Relaxed structures: Cu2GeSe3

The crystal structure of Cu2GeSe3 was changed from Imm2 to P31m or Cmc21. The composition was held, and the atoms and the lattice relaxed within each structure's symmetry.

Cu2GeSe3 (Imm2), relaxed in vdW-DF2 (VASP):
{"group": "Imm2", "cell": {"a": 4.191, "b": 12.295, "c": 5.79}, "sites": [["Cu", "4d", 0, 0.3312, 0.9995], ["Ge", "2a", 0, 0, 0.0259], ["Se", "2b", 0, 0.5, 0.2525], ["Se", "4d", 0, 0.1702, 0.2652]]}

Cu2GeSe3 (Imm2), relaxed in LDA (CP2K):
{"group": "Imm2", "cell": {"a": 3.947, "b": 11.576, "c": 5.45}, "sites": [["Cu", "4d", 0, 0.3327, 0.9993], ["Ge", "2a", 0, 0, 0.0278], ["Se", "2b", 0, 0.5, 0.252], ["Se", "4d", 0, 0.1711, 0.2646]]}

Cu2GeSe3 (P31m), relaxed in PBEsol (our DFT code):
{"group": "P31m", "cell": {"a": 6.782, "c": 6.434}, "sites": [["Cu", "1a", 0, 0, 0.0007], ["Cu", "3c", 0, 0.3301, 0.4643], ["Ge", "2b", "1/3", "2/3", 0.9967], ["Se", "1a", 0, 0, 0.3658], ["Se", "2b", "1/3", "2/3", 0.3713], ["Se", "3c", 0, 0.3215, 0.8387]]}

Cu2GeSe3 (P31m), relaxed in vdW-DF2 (VASP):
{"group": "P31m", "cell": {"a": 7.156, "c": 6.833}, "sites": [["Cu", "1a", 0, 0, 0.005], ["Cu", "3c", 0, 0.3281, 0.4608], ["Ge", "2b", "1/3", "2/3", 0.9952], ["Se", "1a", 0, 0, 0.3652], ["Se", "2b", "1/3", "2/3", 0.3722], ["Se", "3c", 0, 0.322, 0.8414]]}

Cu2GeSe3 (P31m), relaxed in LDA (CP2K):
{"group": "P31m", "cell": {"a": 6.738, "c": 6.399}, "sites": [["Cu", "1a", 0, 0, 0.0016], ["Cu", "3c", 0, 0.3304, 0.4649], ["Ge", "2b", "1/3", "2/3", 0.9967], ["Se", "1a", 0, 0, 0.3662], ["Se", "2b", "1/3", "2/3", 0.3688], ["Se", "3c", 0, 0.3225, 0.8393]]}

Cu2GeSe3 (Cmc21), relaxed in vdW-DF2 (VASP):
{"group": "Cmc2_1", "cell": {"a": 12.307, "b": 7.115, "c": 6.826}, "sites": [["Cu", "8b", 0.169, 0.165, 0.5015], ["Ge", "4a", 0, 0.3276, 0.0201], ["Se", "4a", 0, 0.3246, 0.6345], ["Se", "8b", 0.1683, 0.1659, 0.1326]]}

Cu2GeSe3 (Cmc21), relaxed in LDA (CP2K):
{"group": "Cmc2_1", "cell": {"a": 11.573, "b": 6.697, "c": 6.415}, "sites": [["Cu", "8b", 0.1662, 0.1645, 0.5001], ["Ge", "4a", 0, 0.3271, 0.0228], ["Se", "4a", 0, 0.3247, 0.6359], ["Se", "8b", 0.1699, 0.1659, 0.132]]}
